Relaxed structures: SrLaGaO4

Films of SrLaGaO4 with (100) faces were cut to different thicknesses. Each has the bulk's composition, and bare surfaces. The in-plane lattice was held at the bulk's, and all atoms relaxed.

The (100) surface of SrLaGaO4 (I4mm), 3.8 Å film, relaxed in PBEsol (VASP):
14
Lattice="12.4885 0 0 0 3.8411 0 0 0 14.9205" pbc="T T F"
O 0.12 0 6.126
Sr 10.699 1.921 6.442
O 6.244 0 6.633
La 1.849 1.921 6.739
Ga 6.126 1.921 6.848
O 8.26 1.921 6.831
O 4.167 1.921 6.966
O 10.412 0 7.954
O 2.016 0 8.089
Ga 12.37 0 8.072
La 8.093 0 8.182
O 0 1.921 8.288
Sr 4.454 0 8.479
O 6.365 1.921 8.795

The (100) surface of SrLaGaO4 (I4mm), 5.8 Å film, relaxed in PBEsol (VASP):
21
Lattice="12.4885 0 0 0 3.8411 0 0 0 16.8411" pbc="T T F"
O 0.118 0 6.344
O 6.275 0 6.427
Ga 6.356 1.921 6.534
La 1.816 1.921 6.616
Sr 10.694 1.921 6.636
O 3.905 1.921 6.673
O 8.342 1.921 6.791
O 1.994 0 8.421
Sr 4.477 0 8.421
La 7.982 0 8.421
O 10.482 0 8.421
Ga 12.472 0 8.421
O 0.036 1.921 8.421
O 6.184 1.921 8.421
O 8.342 1.921 10.05
La 1.816 1.921 10.226
O 3.905 1.921 10.168
Sr 10.694 1.921 10.205
Ga 6.356 1.921 10.307
O 6.275 0 10.414
O 0.118 0 10.497

The (100) surface of SrLaGaO4 (I4mm), 7.7 Å film, relaxed in PBEsol (VASP):
28
Lattice="12.4885 0 0 0 3.8411 0 0 0 18.7616" pbc="T T F"
O 0.206 0 6.264
O 6.249 0 6.46
Ga 6.062 1.921 6.599
Sr 10.698 1.921 6.577
La 1.844 1.921 6.703
O 4.098 1.921 6.726
O 8.298 1.921 6.841
La 7.99 0 8.22
O 10.429 0 8.169
O 2.073 0 8.291
Ga 12.454 0 8.302
O 0.065 1.921 8.344
Sr 4.485 0 8.458
O 6.224 1.921 8.525
O 12.469 0 10.236
Sr 10.729 1.921 10.304
O 6.309 0 10.418
La 1.746 1.921 10.541
Ga 6.209 1.921 10.46
O 8.317 1.921 10.47
O 4.184 1.921 10.592
O 2.054 0 11.921
O 10.342 0 12.035
La 8.089 0 12.058
Sr 4.454 0 12.185
Ga 12.307 0 12.162
O 0.005 1.921 12.301
O 6.45 1.921 12.497

The (100) surface of SrLaGaO4 (I4mm), 9.6 Å film, relaxed in PBEsol (VASP):
35
Lattice="12.4885 0 0 0 3.8411 0 0 0 20.6822" pbc="T T F"
O 0.269 0 6.284
O 6.243 0 6.415
Ga 5.999 1.921 6.555
Sr 10.696 1.921 6.608
La 1.831 1.921 6.668
O 4.039 1.921 6.661
O 8.381 1.921 6.873
La 7.997 0 8.241
O 10.49 0 8.23
Ga 12.452 0 8.344
O 2.026 0 8.408
O 0.069 1.921 8.374
O 6.199 1.921 8.442
Sr 4.479 0 8.513
O 0.002 0 10.341
O 6.311 0 10.341
La 1.738 1.921 10.341
O 3.95 1.921 10.341
Ga 6.402 1.921 10.341
O 8.364 1.921 10.341
Sr 10.708 1.921 10.341
Sr 4.479 0 12.17
O 6.199 1.921 12.24
O 2.026 0 12.274
Ga 12.452 0 12.338
O 0.069 1.921 12.308
La 7.997 0 12.442
O 10.49 0 12.452
O 8.381 1.921 13.81
La 1.831 1.921 14.014
O 4.039 1.921 14.021
Ga 5.999 1.921 14.127
Sr 10.696 1.921 14.074
O 6.243 0 14.267
O 0.269 0 14.398
